Tetragonal Zn8PdPt from first principles

This crystal was built from Ir4Pt (I4/m) by replacing 50% of the Pt by Pd in an ordered pattern, then replacing Ir by Zn.

The geometry is from r2SCAN (500 eV cutoff) under symmetry constraints. Values from PBEsol and the machine-learned potential MACE-MPA-0 follow a separate relaxation.

Computing times, on virtual CPUs of a shared AMD EPYC server
Method | k-points | One run
r2SCAN | 8×5×5 | 56 s on 1 CPU
PBEsol | 8×5×5 | 32 s on 1 CPU
r2SCAN+SOC | 8×5×5 | 78 s on 2 CPUs
MACE-MPA-0 | n/a | under 1 s on 1 CPU
One run is the wall time to compute the 10-atom cell from scratch, at fixed geometry with those k-points, plus any analysis of its bands, orbitals and charges, which differs between methods.

The density of states is a broadened average over interpolated bands, and can be 20% or more from the value at the Fermi level itself.

data_Zn8PdPt
_symmetry_space_group_name_H-M 'P4/m'
_symmetry_Int_Tables_number 83
_cell_length_a 6.056
_cell_length_b 6.056
_cell_length_c 3.797
_cell_angle_alpha 90
_cell_angle_beta 90
_cell_angle_gamma 90
loop_
_atom_site_label
_atom_site_fract_x
_atom_site_fract_y
_atom_site_fract_z
Zn1 0.4026 0.1997 0
Zn2 0.1041 0.2971 0.5
Pd1 0 0 0
Pt1 0.5 0.5 0.5

Property | Method and value
Formation energy (eV/atom) | r2SCAN gives −0.315, PBEsol gives −0.302, MACE-MPA-0 gives −0.297
Volume per atom (Å³) | r2SCAN gives 13.93, PBEsol gives 13.74, MACE-MPA-0 gives 14.43
Bulk modulus (GPa) | PBEsol gives 132, MACE-MPA-0 gives 100
Density of states at E_F (states/eV per atom) | r2SCAN gives 0.20, PBEsol gives 0.21
Highest phonon at Γ (cm⁻¹) | r2SCAN gives 204, PBEsol gives 205, MACE-MPA-0 gives 176

It has no band gap in r2SCAN, and the states at the Fermi level are mainly Zn p and Zn s.

At 0 K, r2SCAN finds no imaginary vibration at the zone centre.